Cubic TiCoNiZn from first principles

The starting structure is a calculated one from the Open Quantum Materials Database.

How was it computed?
r2SCAN: meta-GGA DFT (our DFT code), gave the structure
HSE06: hybrid DFT (our DFT code), at the r2SCAN geometry
PBEsol: plane-wave DFT (our DFT code), relaxed for itself
SevenNet-l3i5: machine-learned potential, relaxed for itself

Computing times, on virtual CPUs of a shared AMD EPYC server
Method | k-points | One run
r2SCAN (our DFT code) | 11×11×11 | 30 s on 1 CPU
r2SCAN (VASP) | 11×11×11 | not given
PBEsol (our DFT code) | 11×11×11 | 29 s on 1 CPU
r2SCAN+rVV10 (our DFT code) | 11×11×11 | 16 s on 1 CPU
OFR2 (VASP) | 11×11×11 | not given
HSE06 (our DFT code) | 10×10×10 | 57 s on 4 CPUs
HISS (our DFT code) | 10×10×10 | 58 s on 4 CPUs
SevenNet-l3i5 | n/a | under 1 s on 1 CPU
One run is the wall time to compute the 4-atom cell from scratch, at fixed geometry with those k-points, plus any analysis of its bands, orbitals and charges, which differs between methods.

The properties listed below are for a state with no moment on Co or Ni. The Fermi velocity is from interpolated bands, which at times puts it 10 to 20% too low. HSE06 tends to make a metal's bands too wide and its moments too large, so a GGA is often nearer to measurement. The density of states is a broadened average over interpolated bands, and can be 20% or more from the value at the Fermi level itself.

Where are the atoms?
Cubic, F-43m (No. 216), with a = 5.780 Å
Ti 4a (0, 0, 0)
Co 4c (1/4, 1/4, 1/4)
Ni 4d (1/4, 1/4, 3/4)
Zn 4b (0, 0, 1/2)

What does the calculation predict?
Property | r2SCAN | HSE06 | PBEsol | SevenNet-l3i5
Formation energy (eV/atom) | −0.318 | n/a | −0.383 | −0.406
Volume per atom (Å³) | 12.07 | n/a | 11.92 | 12.46
Bulk modulus (GPa) | n/a | n/a | n/a | 171
Density of states at E_F (states/eV per atom) | 0.84 | 0.64 | 0.87 | n/a
Highest phonon at Γ (cm⁻¹) | n/a | n/a | 268 | 213
Mean Fermi velocity (10⁵ m/s) | 2.8 | 3.8 | 2.8 | n/a

It has no band gap in r2SCAN. It has none in HSE06 or HISS either.

What is known of its stability?
At 0 K, SevenNet-l3i5 finds no imaginary vibration in a supercell of 32 atoms.